Computed properties of SbGa4As5 (I-4)

This crystal was derived from InGa4As5 (I-4; itself made from GaAs by substitution) by replacing In by Sb.

We optimised the atoms and lattice with plane-wave r2SCAN in VASP, keeping the symmetry. For comparison we relaxed it with PBEsol (VASP), the machine-learned potential PET-OMat-S+D3(BJ) and revTPSS (VASP).

Computing times, on virtual CPUs of a shared Intel Xeon server
Method | k-points | One run
r2SCAN (VASP) | 5×5×5 | 3.4 min on 2 CPUs
PBEsol (VASP) | 5×5×5 | 3 min on 1 CPU
revTPSS (VASP) | 5×5×5 | 2.6 min on 4 CPUs
PET-OMat-S+D3(BJ) | n/a | under 1 s on 1 CPU
One run is the wall time to compute the 10-atom cell from scratch, at fixed geometry with those k-points, plus any analysis of its bands, orbitals and charges, which differs between methods.

Tetragonal, I-4 (No. 82), with a = 9.193 Å, c = 5.891 Å
Ga 8g (0.101, 0.192, 0.249)
As 8g (0.111, 0.719, 0.034), 2b (0, 0, 1/2)
Sb 2d (1/2, 0, 1/4)

Ga has 4 As at 2.46 to 2.48 Å; Sb has 4 As at 2.80 Å.

At 0 K, r2SCAN finds it unstable against strain.

Method | Band gap (eV) | Formation energy (eV/atom) | Volume per atom (Å³) | Highest TO phonon at Γ (cm⁻¹)
r2SCAN | 0.19 | −0.211 | 24.89 | n/a
PBEsol | 0.00 | −0.103 | 24.72 | 249
PET-OMat-S+D3(BJ) | n/a | −0.076 | 25.00 | 249
revTPSS | 0.05 | −0.094 | 24.89 | n/a